Relaxed structures from a DFT study of interstitial As in SrTiO3 (Pm-3m)

They can include metastable forms and reference structures, such as a clean host or a free molecule. Learned potentials proposed many of the starting structures, and made any amorphous part.

A periodic cell (1 As, 36 O, 12 Sr and 12 Ti atoms, charge -1), relaxed in DD-RSH-CAM:
61
Lattice="3.9067 7.8133 3.9067 3.9067 3.9067 -7.8133 -3.9067 7.8133 -3.9067" pbc="T T T"
Ti 1.957 9.884 -9.754
O 0.004 10.013 -9.811
Sr -0.023 7.873 -7.808
O -1.893 9.787 -7.805
O 1.914 9.802 -7.811
Sr 3.916 11.73 -7.763
O 2.057 13.698 -7.807
Sr 3.915 15.689 -7.789
Sr 0.041 11.623 -7.226
Ti 1.878 5.931 -5.864
O -0.047 5.957 -5.887
O 1.781 7.873 -5.911
O 3.91 9.69 -5.9
O 3.916 13.623 -5.853
O 2.068 15.623 -5.866
O 5.753 15.628 -5.859
As 3.903 4.739 -5.839
O 3.913 6.566 -5.83
Ti 1.995 9.702 -5.805
Ti -1.964 9.757 -5.805
O 1.987 11.705 -5.784
Ti 1.991 13.737 -5.849
Ti 5.811 13.735 -5.846
O -0.014 9.749 -5.74
Sr 3.905 11.724 -3.961
Sr -0.037 3.902 -3.864
O 1.868 5.938 -3.89
Sr 0.004 7.842 -3.932
O 2.05 9.7 -3.899
O -1.959 9.811 -3.907
O 5.844 9.789 -3.933
O 1.981 13.704 -3.924
O 5.812 13.694 -3.93
Sr 3.951 7.839 -3.791
Sr 0.031 11.742 -3.845
O -0.014 2 -1.978
Ti 1.871 5.871 -1.969
O 3.932 5.922 -1.952
O -1.464 7.717 -1.967
O 0.071 9.86 -2.02
O 5.357 11.625 -1.95
O 2.063 11.714 -2.013
O 0.036 13.639 -2.049
Ti 2.007 13.625 -1.981
O 1.925 15.655 -1.991
O 1.987 3.904 -1.926
O 0.019 5.652 -1.944
O 1.838 7.79 -1.888
O 3.881 9.533 -1.882
Ti 1.972 9.742 -1.919
Ti -1.853 9.831 -1.94
Ti 5.824 9.887 -1.922
O -1.76 11.775 -1.94
Sr -0.028 3.919 -0.083
O 1.935 5.834 -0.009
Sr 3.905 7.783 -0.05
O 1.917 9.826 -0.013
O 1.945 13.653 -0.039
Ti 1.93 5.796 1.905
O 1.945 7.809 1.871
Sr 3.865 7.682 3.369

A periodic cell (36 O, 12 Sr and 12 Ti atoms), relaxed in HSE06:
60
Lattice="3.9067 7.8133 3.9067 3.9067 3.9067 -7.8133 -3.9067 7.8133 -3.9067" pbc="T T T"
Sr 0.012 11.723 -11.693
O 1.941 11.72 -9.765
Ti 1.966 9.769 -9.726
Ti 1.965 13.674 -9.732
Sr 0.01 7.818 -7.787
Sr 3.918 7.817 -7.788
O 1.953 9.738 -7.84
Sr 0.013 11.726 -7.786
Sr 3.913 11.722 -7.784
O 1.944 13.699 -7.841
Sr 3.916 15.628 -7.784
O 3.902 5.868 -5.883
O 1.937 7.81 -5.86
O -0.008 9.775 -5.88
O 3.901 9.755 -5.877
O 1.958 11.718 -5.913
O 5.843 11.719 -5.862
O 3.901 13.682 -5.887
O 1.938 15.626 -5.862
O 3.901 17.572 -5.873
Ti 1.968 5.867 -5.819
Ti -1.935 9.773 -5.822
Ti 1.97 9.776 -5.817
Ti 5.874 9.767 -5.819
Ti 1.97 13.681 -5.821
Ti 5.876 13.675 -5.816
Sr 0.012 3.912 -3.878
O 1.96 5.83 -3.932
Sr 0.008 7.815 -3.882
Sr 3.917 7.816 -3.878
O -1.959 9.739 -3.93
O 5.863 9.74 -3.933
O 1.949 9.789 -3.936
Sr 0.012 11.725 -3.879
Sr 3.918 11.723 -3.877
O 1.96 13.648 -3.932
O 5.849 13.696 -3.93
O 1.937 3.902 -1.952
O 3.902 5.847 -1.965
O -0.005 5.867 -1.983
O 1.956 7.812 -2.008
O -0.003 9.759 -1.975
O 3.904 9.775 -1.976
O 1.939 11.721 -1.957
O 5.864 11.717 -2.002
O -0.007 13.686 -1.984
O 3.901 13.664 -1.96
O 1.956 15.625 -2.003
Ti 1.969 5.869 -1.914
Ti 1.966 9.772 -1.907
Ti 5.873 9.776 -1.912
Ti 1.968 13.678 -1.912
O 1.938 5.885 -0.029
Sr 3.919 7.816 0.03
O 1.95 9.741 -0.028
O 5.854 9.79 -0.024
O 1.937 13.696 -0.025
O 1.958 3.908 1.901
O 3.896 9.753 1.938
O 1.958 11.717 1.905

A periodic cell (36 O, 12 Sr and 12 Ti atoms), relaxed in DD-RSH-CAM:
60
Lattice="3.9067 7.8133 3.9067 3.9067 3.9067 -7.8133 -3.9067 7.8133 -3.9067" pbc="T T T"
Sr 0.012 11.722 -11.695
Ti 1.963 9.768 -9.73
Ti 1.962 13.672 -9.736
Sr 0.007 7.819 -7.787
Sr 3.917 7.816 -7.787
O 1.956 9.762 -7.835
Sr 0.01 11.723 -7.786
Sr 3.911 11.721 -7.783
O 1.944 13.672 -7.835
Sr 3.914 15.627 -7.786
O 3.903 5.861 -5.876
O 1.945 7.809 -5.877
O -0.006 9.768 -5.875
O 3.904 9.761 -5.867
O 1.954 11.716 -5.879
O 3.902 13.675 -5.88
O 1.947 15.624 -5.876
O 3.905 17.577 -5.866
Ti 1.965 5.865 -5.824
Ti -1.939 9.771 -5.829
Ti 1.965 9.772 -5.819
Ti 5.869 9.766 -5.829
Ti 1.967 13.679 -5.824
Ti 5.872 13.674 -5.82
Sr 0.013 3.91 -3.877
O 1.959 5.856 -3.923
Sr 0.006 7.814 -3.881
Sr 3.916 7.813 -3.88
O -1.954 9.765 -3.923
O 1.948 9.763 -3.93
O 5.865 9.765 -3.921
Sr 0.009 11.722 -3.879
Sr 3.916 11.721 -3.879
O 1.959 13.672 -3.927
O 5.851 13.671 -3.923
O 1.947 3.903 -1.966
O -0.002 5.86 -1.973
O 3.902 5.853 -1.958
O -1.957 7.813 -1.968
O 1.951 7.811 -1.972
O -0.002 9.764 -1.966
O 3.905 9.768 -1.969
O 1.948 11.72 -1.972
O 5.861 11.717 -1.968
O -0.005 13.68 -1.973
O 3.902 13.67 -1.956
O 1.95 15.624 -1.969
Ti 1.966 5.867 -1.92
Ti 1.964 9.77 -1.91
Ti 5.871 9.773 -1.922
Ti 1.965 13.674 -1.915
O 1.941 5.86 -0.017
Sr 3.919 7.815 0.028
O 1.953 9.764 -0.021
O 5.853 9.765 -0.014
O 1.942 13.671 -0.02
O 1.955 3.909 1.938
O 1.948 7.812 1.938
O 3.898 9.759 1.947
O 1.954 11.715 1.938

A periodic cell (1 As, 36 O, 12 Sr and 12 Ti atoms, charge +5), relaxed in r2SCAN:
61
Lattice="3.9067 7.8133 3.9067 3.9067 3.9067 -7.8133 -3.9067 7.8133 -3.9067" pbc="T T T"
Ti 1.931 9.705 -9.754
O 1.372 11.874 -9.768
O 1.814 9.832 -7.79
O -1.826 9.872 -7.814
Sr 3.944 11.704 -7.768
O 2.261 13.689 -7.745
O 2.585 5.767 -7.568
Sr -0.013 11.714 -7.567
As 3.917 5.067 -6.535
Ti -2.015 9.754 -5.977
O 3.922 17.359 -5.952
O 2.576 4.039 -5.885
O -1.839 7.816 -5.881
O 1.685 7.85 -5.863
O 3.876 9.651 -5.907
Ti 5.74 9.739 -5.943
O 5.783 11.701 -5.87
Ti 1.863 9.828 -5.841
O 2.027 11.745 -5.84
Ti 2.011 13.681 -5.797
O 1.887 15.662 -5.839
Ti 1.712 6.059 -5.666
O -0.066 9.9 -5.632
O 3.999 13.753 -5.619
O 3.892 6.229 -5.317
Sr 3.932 11.668 -3.983
O 1.661 5.834 -3.86
O -1.914 5.861 -3.947
Sr -0.128 7.854 -3.876
O 2.071 9.785 -3.896
O 5.854 9.791 -3.926
Sr 0.014 11.793 -3.93
O 1.931 13.683 -3.933
Sr 3.852 15.68 -3.92
Sr 3.944 7.977 -3.758
O -2.57 9.667 -3.665
O 3.927 13.447 -2.161
O 0.022 13.601 -2.152
O 0.017 9.638 -2.119
O 3.893 5.83 -2.021
Ti 5.97 9.724 -2.011
Ti 2.056 9.765 -2.011
O -1.801 11.737 -1.965
Ti 1.971 13.561 -2.026
O -1.808 3.907 -1.885
O 1.809 3.924 -1.865
Ti 1.94 5.888 -1.93
O -0.107 6.125 -1.865
O 2.084 7.851 -1.934
O 3.978 9.952 -1.885
O 1.88 11.695 -1.944
Ti -1.697 9.946 -1.74
Sr 0.011 15.18 -0.64
Sr -0.033 4.068 -0.059
Sr 3.925 7.779 -0.106
O 1.909 5.887 -0.016
O 1.829 9.794 0.019
Sr 0.109 11.737 0.039
Sr 3.863 11.695 0.045
O 3.909 9.616 1.757
Ti 1.982 9.736 1.845

A periodic cell (1 As, 36 O, 12 Sr and 12 Ti atoms, atomic moments summing to 0.7 μB), relaxed in r2SCAN:
61
Lattice="3.9067 7.8133 3.9067 3.9067 3.9067 -7.8133 -3.9067 7.8133 -3.9067" pbc="T T T"
O -0.001 10.086 -9.799
Sr -0.042 7.85 -7.809
O -1.863 9.78 -7.789
O 1.9 9.8 -7.806
Sr 3.925 11.734 -7.767
O 2.019 13.675 -7.827
Sr 3.926 15.67 -7.785
Sr 0.014 11.567 -7.291
O -0.059 5.96 -5.874
Ti 1.824 5.956 -5.865
O 1.739 7.867 -5.923
O 3.91 9.674 -5.908
Ti 5.82 13.723 -5.858
O 2.088 15.636 -5.885
As 3.929 4.806 -5.84
O 3.896 6.59 -5.829
Ti -1.98 9.744 -5.799
Ti 1.984 9.719 -5.803
O 1.972 11.702 -5.798
O 3.914 13.6 -5.844
Ti 1.981 13.723 -5.845
O 5.728 15.632 -5.833
O -0.022 9.778 -5.682
O 1.943 5.879 -3.925
Sr 0.01 7.835 -3.92
O -2.055 9.747 -3.874
O 2.088 9.71 -3.897
O 5.852 9.799 -3.93
Sr 3.9 11.735 -3.95
Sr 0.039 11.755 -3.86
O 5.881 13.635 -3.908
O 1.972 13.701 -3.929
Sr 3.965 7.864 -3.776
O 0.085 9.852 -2.06
O 0.03 13.662 -2.058
O 0.013 5.661 -1.993
Ti 1.904 5.862 -1.967
O 3.928 5.903 -1.954
O -1.487 7.744 -1.954
O 2.063 11.71 -2.006
Ti 1.97 13.624 -1.971
O 1.916 15.642 -1.989
O 1.986 3.894 -1.903
Ti -1.938 5.973 -1.939
O 1.85 7.786 -1.923
O 3.898 9.546 -1.856
Ti 2.006 9.742 -1.925
Ti -1.785 9.868 -1.934
Ti 5.853 9.885 -1.924
O 5.389 11.654 -1.947
O -1.728 11.773 -1.942
Sr -0.034 3.948 -0.101
O 1.925 5.842 -0.025
Sr 3.911 7.789 -0.034
O 1.902 9.822 -0.01
Sr 3.874 11.713 0.03
O 1.904 13.651 -0.029
Ti 1.915 5.819 1.905
O 1.952 7.795 1.867
O 3.881 9.807 1.897
Sr 3.859 7.664 3.424
